Relaxed structures from a DFT study of Ir on C's site in C (Fd-3m)

They can include metastable forms and reference structures, such as a clean host or a free molecule. Learned potentials proposed many of the starting structures, and made any amorphous part.

A periodic cell (C127Ir, net moment 1 μB), relaxed in DD-RSH-CAM:
128
Lattice="7.1195 -7.1195 0 7.1195 0 7.1195 0 -7.1195 7.1195" pbc="T T T"
C 4.877 -3.985 1.332
C 3.142 -2.255 1.338
C 6.536 -5.65 1.471
C 1.491 -0.658 1.552
C 3.999 -4.893 2.226
C 2.225 -3.128 2.232
C 7.578 -8.514 2.286
C 5.752 -6.662 2.26
C 6.676 -7.569 3.13
C 4.876 -5.787 3.135
C 8.453 -5.79 3.13
C 3.117 -4.007 3.112
C 6.674 -3.983 3.137
C 4.898 -2.224 3.114
C 3.143 -0.447 3.147
C 1.329 -2.262 3.152
C 7.567 -10.234 4.005
C 5.78 -8.454 4.011
C 9.345 -8.461 4.019
C 4.006 -6.671 4
C 7.561 -6.677 4.014
C 2.225 -4.888 3.991
C 5.781 -4.893 4.013
C 4.004 -3.114 4.005
C 6.674 -9.343 4.896
C 4.892 -7.564 4.898
C 8.455 -7.565 4.901
C 3.143 -5.782 4.863
C 6.673 -5.785 4.9
C 10.234 -5.785 4.898
C 1.329 -3.968 4.857
C 4.898 -4.005 4.895
C 8.454 -4.006 4.897
C 3.117 -2.222 4.898
C 6.674 -2.246 4.873
C 4.876 -0.442 4.875
C 7.578 -11.955 5.724
C 2.26 -6.647 5.73
C 5.78 -10.229 5.785
C 9.345 -10.221 5.778
C 3.998 -8.452 5.787
C 7.561 -8.452 5.787
C 11.118 -8.455 5.783
C 5.781 -6.675 5.787
C 9.342 -6.675 5.787
C 4.012 -4.889 5.779
C 7.562 -4.896 5.787
C 5.781 -3.122 5.783
C 1.49 -5.572 6.459
C 6.536 -0.579 6.538
C 6.677 -11.111 6.67
C 4.892 -9.342 6.675
C 8.455 -9.338 6.673
C 3.114 -7.558 6.68
C 6.673 -7.564 6.675
C 10.233 -7.564 6.675
C 4.895 -5.784 6.674
C 8.454 -5.785 6.676
C 12.009 -5.787 6.677
C 3.142 -3.974 6.671
C 6.673 -4.009 6.676
C 10.234 -4.007 6.676
C 4.877 -2.244 6.677
C 8.452 -2.238 6.681
C 9.378 -11.962 7.538
Ir 7.659 -13.794 7.564
C 5.753 -11.981 7.577
C 4.006 -10.238 7.568
C 7.561 -10.226 7.562
C 11.125 -10.23 7.561
C 2.259 -8.506 7.591
C 5.781 -8.452 7.564
C 9.342 -8.452 7.564
C 12.873 -8.487 7.552
C 4.002 -6.674 7.564
C 7.561 -6.674 7.564
C 11.12 -6.674 7.564
C 5.781 -4.896 7.565
C 9.342 -4.897 7.565
C 7.561 -3.122 7.567
C 8.453 -11.111 8.448
C 3.114 -5.79 8.449
C 6.673 -9.34 8.453
C 10.234 -9.342 8.453
C 4.895 -7.565 8.455
C 8.454 -7.563 8.453
C 12.009 -7.561 8.452
C 6.673 -5.785 8.454
C 10.233 -5.785 8.454
C 4.892 -4.007 8.454
C 8.455 -4.01 8.456
C 6.677 -2.238 8.459
C 11.117 -12.016 9.342
C 5.781 -10.227 9.346
C 9.341 -10.23 9.343
C 12.9 -10.239 9.344
C 4.012 -8.459 9.35
C 7.562 -8.452 9.342
C 11.121 -8.453 9.343
C 5.781 -6.674 9.342
C 9.342 -6.674 9.342
C 7.561 -4.896 9.342
C 9.379 -13.821 9.399
C 7.552 -11.98 9.38
C 10.23 -11.125 10.233
C 8.454 -9.342 10.232
C 12.013 -9.344 10.235
C 6.673 -7.563 10.229
C 10.234 -7.563 10.231
C 4.892 -5.785 10.231
C 8.455 -5.783 10.228
C 6.674 -4.006 10.233
C 11.125 -13.797 11.129
C 9.341 -12.015 11.129
C 12.899 -12.014 11.118
C 7.562 -10.234 11.124
C 11.119 -10.234 11.124
C 5.78 -8.456 11.116
C 9.341 -8.453 11.12
C 7.561 -6.672 11.115
C 12.013 -11.124 12.014
C 10.23 -9.343 12.015
C 8.453 -7.558 11.999
C 6.676 -5.78 11.999
C 12.872 -13.806 12.869
C 11.121 -12.015 12.905
C 9.341 -10.238 12.906
C 7.552 -8.488 12.869

A periodic cell (C127Ir, charge -1), relaxed in DD-RSH-CAM:
128
Lattice="7.1195 -7.1195 0 7.1195 0 7.1195 0 -7.1195 7.1195" pbc="T T T"
C 4.884 -3.992 1.322
C 3.155 -2.268 1.325
C 6.556 -5.66 1.409
C 1.611 -0.76 1.651
C 5.759 -6.656 2.238
C 4.002 -4.896 2.22
C 2.227 -3.135 2.228
C 7.581 -8.528 2.294
C 6.679 -7.572 3.118
C 4.882 -5.79 3.123
C 8.459 -5.788 3.118
C 3.117 -4.012 3.107
C 6.678 -3.988 3.125
C 4.901 -2.225 3.108
C 1.325 -2.279 3.162
C 3.157 -0.44 3.154
C 7.57 -10.254 4.017
C 5.784 -8.454 4.003
C 9.347 -8.464 4.018
C 4.007 -6.672 3.996
C 7.564 -6.678 4.003
C 2.226 -4.893 3.991
C 5.783 -4.895 4.004
C 4.005 -3.116 3.999
C 6.677 -9.347 4.892
C 4.895 -7.567 4.89
C 8.457 -7.567 4.896
C 3.136 -5.786 4.866
C 6.676 -5.787 4.891
C 10.238 -5.786 4.892
C 1.327 -3.986 4.868
C 4.899 -4.007 4.89
C 8.457 -4.007 4.89
C 3.117 -2.224 4.895
C 6.678 -2.243 4.869
C 4.883 -0.439 4.874
C 7.573 -11.969 5.731
C 2.244 -6.645 5.734
C 5.783 -10.229 5.779
C 9.345 -10.228 5.776
C 4.001 -8.451 5.779
C 7.563 -8.454 5.781
C 11.121 -8.456 5.778
C 5.783 -6.676 5.78
C 9.343 -6.675 5.781
C 4.01 -4.893 5.775
C 7.564 -4.896 5.78
C 5.783 -3.121 5.777
C 1.414 -5.626 6.505
C 6.553 -0.524 6.536
C 6.675 -11.115 6.664
C 4.895 -9.345 6.669
C 8.455 -9.341 6.669
C 3.115 -7.564 6.672
C 6.675 -7.565 6.669
C 10.235 -7.564 6.669
C 4.895 -5.786 6.669
C 8.456 -5.786 6.669
C 12.012 -5.785 6.667
C 3.135 -3.984 6.669
C 6.676 -4.007 6.67
C 10.237 -4.008 6.669
C 4.882 -2.24 6.672
C 8.458 -2.233 6.671
C 9.362 -11.974 7.529
C 12.878 -8.473 7.538
C 5.757 -11.984 7.567
C 4.017 -10.251 7.562
C 7.561 -10.229 7.555
C 11.126 -10.233 7.555
C 2.281 -8.523 7.577
C 5.783 -8.454 7.558
C 9.344 -8.453 7.558
C 4.001 -6.676 7.559
C 7.563 -6.675 7.558
C 11.122 -6.674 7.556
C 5.783 -4.896 7.559
C 9.343 -4.897 7.558
C 7.564 -3.118 7.561
Ir 7.739 -13.924 7.679
C 8.452 -11.114 8.441
C 6.675 -9.342 8.447
C 10.236 -9.343 8.447
C 4.898 -7.566 8.449
C 8.456 -7.565 8.447
C 12.013 -7.56 8.443
C 3.115 -5.789 8.448
C 6.675 -5.786 8.448
C 10.235 -5.786 8.447
C 4.895 -4.007 8.45
C 8.456 -4.012 8.449
C 6.679 -2.232 8.455
C 11.121 -12.016 9.334
C 5.784 -10.23 9.339
C 9.342 -10.232 9.335
C 12.903 -10.239 9.336
C 4.017 -8.46 9.345
C 7.563 -8.454 9.336
C 11.125 -8.452 9.335
C 5.783 -6.675 9.336
C 9.344 -6.675 9.336
C 7.563 -4.897 9.336
C 9.402 -13.814 9.409
C 7.549 -11.984 9.359
C 10.233 -11.125 10.226
C 8.456 -9.343 10.225
C 12.016 -9.344 10.227
C 6.675 -7.564 10.224
C 10.237 -7.565 10.225
C 4.895 -5.786 10.228
C 8.456 -5.785 10.223
C 6.676 -4.008 10.229
C 11.138 -13.799 11.134
C 9.341 -12.015 11.122
C 12.902 -12.015 11.111
C 7.563 -10.235 11.117
C 11.121 -10.233 11.116
C 5.783 -8.456 11.112
C 9.342 -8.452 11.114
C 7.561 -6.672 11.11
C 12.014 -11.124 12.006
C 10.232 -9.343 12.008
C 8.452 -7.558 11.994
C 6.674 -5.781 11.996
C 12.874 -13.804 12.863
C 11.121 -12.015 12.899
C 9.341 -10.238 12.898
C 7.548 -8.475 12.864

A periodic cell (C127Ir, charge -3, net moment 2 μB), relaxed in DD-RSH-CAM:
128
Lattice="7.1195 -7.1195 0 7.1195 0 7.1195 0 -7.1195 7.1195" pbc="T T T"
C 4.874 -3.985 1.325
C 3.14 -2.255 1.326
C 6.516 -5.644 1.483
C 1.509 -0.676 1.568
C 5.757 -6.65 2.249
C 3.997 -4.895 2.224
C 2.222 -3.124 2.228
C 7.583 -8.498 2.267
C 6.678 -7.566 3.113
C 4.873 -5.794 3.134
C 8.454 -5.788 3.118
C 3.112 -4.009 3.108
C 6.681 -3.983 3.134
C 1.323 -2.262 3.149
C 4.896 -2.223 3.11
C 3.142 -0.439 3.143
C 7.577 -10.233 4.001
C 5.785 -8.452 4.006
C 9.342 -8.46 4.012
C 4.007 -6.669 3.995
C 7.562 -6.676 4.003
C 2.223 -4.889 3.992
C 5.779 -4.893 4.008
C 4.001 -3.115 4.003
C 6.676 -9.345 4.892
C 4.893 -7.566 4.892
C 8.453 -7.564 4.896
C 3.144 -5.792 4.861
C 6.674 -5.786 4.894
C 10.237 -5.787 4.894
C 1.323 -3.966 4.854
C 4.897 -4.007 4.895
C 8.457 -4.005 4.892
C 3.112 -2.221 4.897
C 6.681 -2.248 4.871
C 4.872 -0.437 4.872
C 7.584 -11.97 5.736
C 2.252 -6.646 5.736
C 5.786 -10.233 5.786
C 9.342 -10.225 5.777
C 4.002 -8.45 5.788
C 7.562 -8.454 5.784
C 11.117 -8.455 5.781
C 5.78 -6.674 5.784
C 9.341 -6.675 5.784
C 4.007 -4.891 5.778
C 7.562 -4.895 5.783
C 5.779 -3.12 5.78
C 1.526 -5.542 6.424
C 6.516 -0.59 6.527
C 6.678 -11.127 6.671
C 4.893 -9.345 6.671
C 8.453 -9.341 6.673
C 3.106 -7.563 6.674
C 6.672 -7.565 6.672
C 10.234 -7.564 6.673
C 4.891 -5.785 6.673
C 8.454 -5.784 6.672
C 12.016 -5.789 6.676
C 3.142 -3.974 6.679
C 6.674 -4.006 6.673
C 10.237 -4.007 6.673
C 4.874 -2.245 6.681
C 8.454 -2.229 6.675
C 9.372 -11.969 7.534
C 12.877 -8.479 7.537
Ir 7.696 -13.783 7.552
C 5.758 -11.992 7.588
C 4.005 -10.241 7.568
C 7.562 -10.235 7.561
C 11.126 -10.227 7.557
C 2.25 -8.498 7.592
C 5.78 -8.454 7.563
C 9.341 -8.454 7.562
C 3.994 -6.675 7.562
C 7.561 -6.675 7.562
C 11.123 -6.675 7.562
C 5.78 -4.896 7.562
C 9.341 -4.896 7.562
C 7.562 -3.115 7.563
C 12.016 -7.562 8.449
C 8.455 -11.121 8.45
C 6.674 -9.344 8.451
C 10.237 -9.343 8.451
C 4.891 -7.564 8.452
C 8.454 -7.566 8.453
C 3.106 -5.786 8.451
C 6.672 -5.785 8.452
C 10.234 -5.786 8.452
C 4.893 -4.005 8.453
C 8.453 -4.008 8.451
C 6.678 -2.224 8.453
C 11.122 -12.02 9.337
C 5.779 -10.23 9.344
C 9.338 -10.233 9.338
C 12.905 -10.237 9.339
C 4.006 -8.458 9.346
C 7.562 -8.455 9.342
C 11.125 -8.45 9.337
C 5.78 -6.676 9.341
C 9.341 -6.675 9.341
C 7.562 -4.896 9.341
C 9.369 -13.824 9.387
C 7.538 -11.988 9.371
C 10.233 -11.125 10.232
C 8.457 -9.345 10.232
C 12.016 -9.344 10.232
C 6.674 -7.564 10.231
C 10.237 -7.563 10.23
C 4.893 -5.784 10.232
C 8.453 -5.786 10.229
C 6.676 -4.005 10.232
C 11.125 -13.801 11.128
C 9.338 -12.019 11.124
C 12.905 -12.018 11.119
C 7.564 -10.235 11.122
C 11.122 -10.235 11.122
C 5.778 -8.457 11.117
C 9.338 -8.45 11.12
C 7.562 -6.674 11.122
C 12.017 -11.126 12.013
C 10.233 -9.344 12.013
C 8.455 -7.563 12.007
C 6.678 -5.784 12.013
C 12.877 -13.82 12.877
C 11.125 -12.02 12.907
C 9.338 -10.237 12.906
C 7.538 -8.482 12.874

A periodic cell (C127Ir, charge -2, net moment 1 μB), relaxed in DD-RSH-CAM:
128
Lattice="7.1195 -7.1195 0 7.1195 0 7.1195 0 -7.1195 7.1195" pbc="T T T"
C 4.875 -3.99 1.328
C 3.136 -2.251 1.331
C 6.524 -5.702 1.465
C 1.471 -0.624 1.524
C 3.997 -4.896 2.225
C 2.223 -3.123 2.227
C 7.582 -8.493 2.264
C 5.745 -6.665 2.257
C 6.676 -7.57 3.119
C 4.875 -5.797 3.132
C 8.453 -5.794 3.12
C 3.112 -4.009 3.109
C 6.675 -3.992 3.131
C 1.324 -2.249 3.138
C 4.896 -2.226 3.113
C 3.139 -0.442 3.141
C 7.573 -10.224 3.992
C 5.784 -8.456 4.008
C 9.343 -8.458 4.011
C 4.013 -6.673 3.99
C 7.561 -6.679 4.007
C 2.224 -4.891 3.99
C 5.778 -4.897 4.009
C 4 -3.116 4.004
C 1.323 -3.961 4.849
C 6.676 -9.346 4.893
C 4.895 -7.567 4.893
C 8.452 -7.566 4.897
C 3.151 -5.795 4.854
C 6.673 -5.787 4.896
C 10.233 -5.787 4.895
C 4.897 -4.008 4.896
C 8.453 -4.006 4.895
C 3.111 -2.221 4.897
C 6.675 -2.243 4.878
C 4.872 -0.439 4.873
C 7.585 -11.963 5.726
C 2.278 -6.657 5.725
C 5.785 -10.235 5.786
C 9.343 -10.223 5.778
C 4.004 -8.454 5.789
C 7.561 -8.456 5.785
C 11.116 -8.456 5.782
C 5.781 -6.676 5.785
C 9.34 -6.676 5.785
C 4.012 -4.892 5.779
C 7.56 -4.897 5.785
C 5.778 -3.121 5.784
C 1.605 -5.497 6.376
C 6.516 -0.57 6.572
C 6.678 -11.129 6.669
C 4.895 -9.347 6.672
C 8.452 -9.343 6.674
C 3.116 -7.567 6.674
C 6.672 -7.567 6.674
C 10.23 -7.566 6.675
C 4.895 -5.786 6.674
C 8.453 -5.786 6.674
C 12.005 -5.79 6.676
C 3.15 -3.967 6.682
C 6.673 -4.007 6.675
C 10.232 -4.006 6.674
C 4.876 -2.243 6.683
C 8.45 -2.229 6.682
Ir 7.708 -13.7 7.471
C 9.397 -11.962 7.543
C 12.867 -8.483 7.548
C 5.751 -12.001 7.585
C 4.004 -10.24 7.568
C 7.562 -10.239 7.562
C 11.131 -10.222 7.56
C 2.251 -8.494 7.595
C 5.781 -8.457 7.564
C 9.339 -8.456 7.564
C 4 -6.676 7.564
C 7.56 -6.676 7.564
C 11.117 -6.678 7.565
C 5.781 -4.896 7.564
C 9.34 -4.897 7.564
C 7.56 -3.117 7.566
C 8.455 -11.128 8.45
C 6.674 -9.348 8.453
C 10.233 -9.346 8.453
C 4.894 -7.566 8.453
C 8.453 -7.567 8.454
C 12.004 -7.568 8.455
C 3.117 -5.785 8.455
C 6.672 -5.785 8.454
C 10.231 -5.787 8.453
C 4.896 -4.003 8.454
C 8.452 -4.008 8.453
C 6.676 -2.226 8.456
C 11.125 -12.02 9.341
C 5.778 -10.233 9.344
C 9.336 -10.237 9.342
C 12.904 -10.236 9.342
C 4.008 -8.459 9.348
C 7.561 -8.457 9.343
C 11.116 -8.456 9.343
C 5.781 -6.676 9.344
C 9.339 -6.676 9.343
C 7.561 -4.897 9.342
C 9.372 -13.825 9.384
C 7.539 -12.003 9.371
C 10.231 -11.128 10.233
C 8.454 -9.347 10.233
C 12.013 -9.346 10.234
C 6.673 -7.565 10.234
C 10.233 -7.566 10.233
C 4.895 -5.784 10.234
C 8.452 -5.786 10.229
C 6.676 -4.003 10.232
C 11.124 -13.8 11.127
C 9.337 -12.019 11.125
C 12.905 -12.017 11.12
C 7.557 -10.237 11.124
C 11.119 -10.237 11.125
C 5.777 -8.457 11.119
C 9.336 -8.456 11.123
C 7.561 -6.675 11.124
C 12.014 -11.127 12.014
C 10.231 -9.345 12.015
C 8.455 -7.564 12.011
C 6.677 -5.782 12.011
C 12.869 -13.817 12.881
C 11.119 -12.018 12.906
C 9.337 -10.234 12.907
C 7.537 -8.481 12.885

A periodic cell (C127Ir, charge -1, net moment 2 μB), relaxed in DD-RSH-CAM:
128
Lattice="7.1195 -7.1195 0 7.1195 0 7.1195 0 -7.1195 7.1195" pbc="T T T"
C 4.874 -3.985 1.325
C 3.149 -2.258 1.328
C 6.502 -5.656 1.467
C 1.534 -0.65 1.538
C 3.998 -4.896 2.223
C 2.229 -3.128 2.226
C 7.592 -8.501 2.266
C 5.744 -6.662 2.255
C 6.682 -7.569 3.116
C 4.873 -5.794 3.135
C 8.457 -5.795 3.116
C 3.117 -4.011 3.108
C 6.677 -3.99 3.13
C 1.333 -2.259 3.142
C 4.902 -2.228 3.11
C 3.15 -0.445 3.143
C 7.575 -10.238 4.001
C 5.788 -8.457 4.003
C 9.349 -8.462 4.011
C 4.009 -6.674 3.997
C 7.565 -6.68 4.003
C 2.23 -4.894 3.991
C 5.782 -4.898 4.008
C 4.006 -3.118 4.001
C 6.679 -9.348 4.891
C 4.9 -7.568 4.89
C 8.457 -7.568 4.894
C 3.15 -5.791 4.859
C 6.678 -5.788 4.893
C 10.235 -5.788 4.891
C 1.333 -3.978 4.86
C 4.902 -4.009 4.892
C 8.456 -4.008 4.891
C 3.117 -2.226 4.894
C 6.677 -2.246 4.872
C 4.873 -0.442 4.867
C 7.592 -11.974 5.736
C 2.275 -6.653 5.734
C 5.788 -10.237 5.782
C 9.349 -10.228 5.776
C 4.01 -8.456 5.783
C 7.565 -8.457 5.782
C 11.117 -8.46 5.778
C 5.787 -6.678 5.781
C 9.343 -6.678 5.781
C 4.018 -4.894 5.776
C 7.565 -4.898 5.782
C 5.782 -3.124 5.78
C 1.533 -5.587 6.464
C 6.502 -0.58 6.535
C 6.682 -11.125 6.67
C 4.9 -9.349 6.67
C 8.457 -9.345 6.67
C 3.128 -7.567 6.672
C 6.678 -7.568 6.671
C 10.233 -7.568 6.671
C 4.902 -5.788 6.671
C 8.457 -5.788 6.671
C 12.004 -5.789 6.671
C 3.149 -3.978 6.674
C 6.678 -4.009 6.671
C 10.235 -4.007 6.671
C 4.874 -2.251 6.676
C 8.456 -2.231 6.678
C 9.393 -11.973 7.535
C 12.864 -8.489 7.545
Ir 7.635 -13.797 7.561
C 5.744 -11.986 7.577
C 4.009 -10.242 7.564
C 7.565 -10.236 7.559
C 11.128 -10.233 7.557
C 2.273 -8.502 7.586
C 5.787 -8.458 7.561
C 9.343 -8.457 7.561
C 4.011 -6.678 7.561
C 7.565 -6.678 7.561
C 11.118 -6.678 7.561
C 5.787 -4.898 7.561
C 9.343 -4.898 7.561
C 7.565 -3.12 7.562
C 8.456 -11.125 8.444
C 6.678 -9.347 8.45
C 3.128 -5.789 8.45
C 10.235 -9.348 8.45
C 4.902 -7.568 8.451
C 8.457 -7.568 8.45
C 12.004 -7.567 8.45
C 6.678 -5.788 8.451
C 10.233 -5.788 8.45
C 4.9 -4.007 8.451
C 8.457 -4.011 8.451
C 6.682 -2.231 8.451
C 11.129 -12.019 9.338
C 5.782 -10.232 9.341
C 9.342 -10.239 9.339
C 12.908 -10.238 9.339
C 4.017 -8.462 9.345
C 7.565 -8.457 9.34
C 11.119 -8.458 9.34
C 5.787 -6.678 9.34
C 9.343 -6.678 9.34
C 7.565 -4.899 9.339
C 9.394 -13.823 9.387
C 7.545 -11.993 9.367
C 10.236 -11.129 10.229
C 8.456 -9.348 10.23
C 12.017 -9.347 10.23
C 6.678 -7.567 10.229
C 10.235 -7.567 10.231
C 4.9 -5.788 10.231
C 8.457 -5.787 10.227
C 6.679 -4.007 10.23
C 11.128 -13.801 11.125
C 9.342 -12.019 11.12
C 12.908 -12.018 11.119
C 7.561 -10.238 11.12
C 11.124 -10.238 11.12
C 5.782 -8.458 11.114
C 9.342 -8.456 11.12
C 7.565 -6.676 11.118
C 12.017 -11.128 12.011
C 10.236 -9.346 12.012
C 8.457 -7.561 12.005
C 6.681 -5.787 12.005
C 12.863 -13.813 12.866
C 11.119 -12.018 12.901
C 9.341 -10.237 12.902
C 7.545 -8.483 12.874

A periodic cell (C127Ir, atomic moments summing to 0.7 μB), relaxed in r2SCAN:
128
Lattice="7.1195 -7.1195 0 7.1195 0 7.1195 0 -7.1195 7.1195" pbc="T T T"
C 4.868 -3.974 1.337
C 3.135 -2.243 1.334
C 1.475 -0.576 1.475
C 6.503 -5.57 1.562
C 3.995 -4.891 2.231
C 2.227 -3.121 2.229
C 7.586 -8.494 2.268
C 5.743 -6.655 2.283
C 6.679 -7.563 3.132
C 4.866 -5.785 3.149
C 8.458 -5.782 3.133
C 3.114 -4.005 3.114
C 1.335 -2.248 3.138
C 4.895 -2.222 3.111
C 3.136 -0.443 3.135
C 6.681 -3.968 3.152
C 7.569 -10.234 4.005
C 5.785 -8.455 4.011
C 9.347 -8.458 4.012
C 4 -6.672 4.01
C 7.566 -6.673 4.014
C 2.227 -4.891 3.998
C 5.78 -4.889 4.019
C 4.004 -3.115 4.005
C 6.679 -9.344 4.897
C 4.897 -7.564 4.898
C 8.458 -7.565 4.899
C 3.136 -5.788 4.875
C 6.676 -5.784 4.901
C 10.24 -5.786 4.898
C 1.335 -3.982 4.871
C 4.895 -4.008 4.899
C 8.461 -4.006 4.898
C 6.682 -2.261 4.858
C 3.114 -2.225 4.896
C 4.866 -0.445 4.86
C 7.586 -11.975 5.741
C 2.257 -6.661 5.748
C 5.786 -10.232 5.786
C 9.346 -10.229 5.78
C 4.006 -8.454 5.786
C 7.566 -8.453 5.787
C 11.115 -8.459 5.779
C 5.785 -6.675 5.787
C 9.346 -6.675 5.787
C 4.009 -4.894 5.783
C 7.566 -4.896 5.787
C 5.781 -3.128 5.778
C 1.475 -5.654 6.533
C 6.506 -0.657 6.45
C 6.681 -11.113 6.677
C 4.897 -9.343 6.676
C 8.458 -9.342 6.675
C 3.123 -7.563 6.676
C 6.677 -7.564 6.676
C 10.235 -7.566 6.674
C 4.898 -5.785 6.675
C 8.458 -5.785 6.675
C 12.012 -5.79 6.678
C 3.135 -3.987 6.676
C 6.676 -4.01 6.674
C 10.239 -4.006 6.676
C 4.868 -2.256 6.673
C 8.457 -2.238 6.673
C 9.373 -11.985 7.549
C 12.866 -8.504 7.542
Ir 7.461 -13.793 7.565
C 5.746 -11.964 7.587
C 4.001 -10.23 7.569
C 7.566 -10.228 7.566
C 11.12 -10.239 7.56
C 2.254 -8.485 7.58
C 5.785 -8.453 7.565
C 9.345 -8.453 7.564
C 4.007 -6.675 7.565
C 7.566 -6.675 7.564
C 11.123 -6.675 7.564
C 5.785 -4.897 7.564
C 9.345 -4.896 7.565
C 7.566 -3.122 7.562
C 8.457 -11.112 8.456
C 6.677 -9.34 8.455
C 10.239 -9.343 8.453
C 4.898 -7.564 8.454
C 8.458 -7.564 8.454
C 12.012 -7.56 8.45
C 3.123 -5.787 8.453
C 6.677 -5.785 8.453
C 10.235 -5.784 8.455
C 4.897 -4.007 8.453
C 8.458 -4.008 8.454
C 6.681 -2.237 8.452
C 11.126 -12.015 9.343
C 9.347 -10.23 9.342
C 12.905 -10.237 9.343
C 4.009 -8.456 9.347
C 7.566 -8.453 9.342
C 11.127 -8.453 9.342
C 5.785 -6.675 9.341
C 9.345 -6.675 9.342
C 7.565 -4.896 9.342
C 9.376 -13.809 9.381
C 7.554 -11.958 9.405
C 5.781 -10.221 9.351
C 10.237 -11.125 10.234
C 8.461 -9.343 10.231
C 12.019 -9.343 10.234
C 6.676 -7.566 10.228
C 10.24 -7.564 10.231
C 4.896 -5.785 10.231
C 8.458 -5.785 10.23
C 6.679 -4.005 10.232
C 11.12 -13.797 11.119
C 9.348 -12.015 11.132
C 12.905 -12.014 11.118
C 7.57 -10.234 11.124
C 11.127 -10.235 11.124
C 5.78 -8.461 11.11
C 9.348 -8.454 11.117
C 7.566 -6.676 11.115
C 12.019 -11.125 12.015
C 10.238 -9.344 12.014
C 8.458 -7.567 11.996
C 6.679 -5.786 11.997
C 12.863 -13.814 12.847
C 7.554 -8.51 12.844
C 11.127 -12.016 12.906
C 9.348 -10.239 12.906
